Relaxed structures: V2MoO8

A uniaxial stress strained a sheet of V2MoO8 along a shortest lattice vector. Positive strain is tensile. The atoms and the rest of the lattice relaxed, so that the only stress is the imposed one.

A sheet of V2MoO8, relaxed in r2SCAN:
11
Lattice="-1.8033 -9.2675 0 3.6066 0 0 0 0 17.2489" pbc="T T F"
O 0 -3.886 6.496
V 0 -3.996 8.056
O 1.803 -4.359 8.511
O 1.803 -7.923 8.6
O 0 -5.887 8.632
O 1.803 -0.505 8.563
O 0 -2.358 8.725
V 1.803 -6.235 9.131
Mo 0 -0.495 9.112
O 1.803 -6.25 10.692
O 0 -0.437 10.772

A sheet of V2MoO8, -0.5% uniaxial strain along a shortest lattice vector, relaxed in r2SCAN:
11
Lattice="-1.7956 -9.2926 0 3.5913 0 0 0 0 17.2489" pbc="T T F"
O 0 -3.888 6.508
V 0 -4.002 8.067
O 1.796 -4.37 8.53
O 1.796 -0.508 8.534
O 1.796 -7.945 8.6
O 0 -5.905 8.625
O 0 -2.363 8.736
V 1.796 -6.258 9.132
Mo 0 -0.496 9.103
O 1.796 -6.277 10.693
O 0 -0.431 10.763

A sheet of V2MoO8, -0.5% uniaxial strain along a shortest lattice vector, relaxed in PBE:
11
Lattice="-1.812 -9.3423 0 3.6241 0 0 0 0 17.2489" pbc="T T F"
O 0 -3.991 6.423
V 0 -4.034 8
O 1.812 -4.387 8.479
O 0 -2.354 8.598
O 1.812 -0.482 8.557
O 1.812 -7.973 8.725
O 0 -5.917 8.665
Mo 0 -0.512 9.11
V 1.812 -6.253 9.188
O 1.812 -6.199 10.762
O 0 -0.568 10.784

A sheet of V2MoO8, +0.5% uniaxial strain along a shortest lattice vector, relaxed in r2SCAN:
11
Lattice="-1.8137 -9.2331 0 3.6274 0 0 0 0 17.2489" pbc="T T F"
O 0 -3.888 6.478
V 0 -3.988 8.038
O 1.814 -4.343 8.484
O 1.814 -7.891 8.605
O 0 -5.862 8.641
O 1.814 -0.499 8.605
O 0 -2.348 8.701
V 1.814 -6.202 9.132
Mo 0 -0.495 9.126
O 1.814 -6.206 10.693
O 0 -0.45 10.786

A sheet of V2MoO8, +0.5% uniaxial strain along a shortest lattice vector, relaxed in PBE:
11
Lattice="-1.8302 -9.2778 0 3.6605 0 0 0 0 17.2489" pbc="T T F"
O 0 -3.986 6.397
V 0 -4.017 7.974
O 1.83 -4.357 8.436
O 0 -2.336 8.566
O 1.83 -0.48 8.631
O 1.83 -7.915 8.725
O 0 -5.87 8.678
Mo 0 -0.512 9.133
V 1.83 -6.193 9.185
O 1.83 -6.128 10.758
O 0 -0.584 10.806

A sheet of V2MoO8, +1% uniaxial strain along a shortest lattice vector, relaxed in r2SCAN:
11
Lattice="-1.8227 -9.2027 0 3.6454 0 0 0 0 17.2489" pbc="T T F"
O 0 -3.89 6.463
V 0 -3.981 8.024
O 1.823 -4.329 8.463
O 1.823 -7.863 8.608
O 0 -5.84 8.649
O 1.823 -0.495 8.64
O 0 -2.339 8.682
V 1.823 -6.173 9.132
Mo 0 -0.494 9.137
O 1.823 -6.169 10.693
O 0 -0.461 10.798

A sheet of V2MoO8, +1% uniaxial strain along a shortest lattice vector, relaxed in PBE:
11
Lattice="-1.8393 -9.2446 0 3.6787 0 0 0 0 17.2489" pbc="T T F"
O 0 -3.988 6.384
V 0 -4.008 7.961
O 1.839 -4.341 8.417
O 0 -2.324 8.545
O 1.839 -7.884 8.726
O 0 -5.845 8.687
O 1.839 -0.477 8.667
Mo 0 -0.511 9.144
V 1.839 -6.162 9.184
O 1.839 -6.09 10.758
O 0 -0.595 10.816

A sheet of V2MoO8, +1% uniaxial strain along a shortest lattice vector, other dimensions held, relaxed in r2SCAN:
11
Lattice="-1.8227 -9.2542 0 3.6454 0 0 0 0 17.2489" pbc="T T F"
O 0 -3.92 6.485
V 0 -4 8.045
O 1.823 -4.353 8.49
O 1.823 -7.905 8.604
O 1.823 -0.494 8.614
O 0 -5.87 8.656
O 0 -2.345 8.679
V 1.823 -6.213 9.133
Mo 0 -0.492 9.116
O 1.823 -6.223 10.694
O 0 -0.457 10.776

A sheet of V2MoO8, +1% uniaxial strain along a shortest lattice vector, other dimensions held, relaxed in PBE:
11
Lattice="-1.8393 -9.3111 0 3.6787 0 0 0 0 17.2489" pbc="T T F"
O 0 -3.987 6.421
V 0 -4.029 7.997
O 1.839 -4.377 8.448
O 0 -2.345 8.592
O 1.839 -0.485 8.64
O 1.839 -7.947 8.687
O 0 -5.891 8.675
Mo 0 -0.507 9.125
V 1.839 -6.226 9.165
O 1.839 -6.184 10.74
O 0 -0.551 10.799
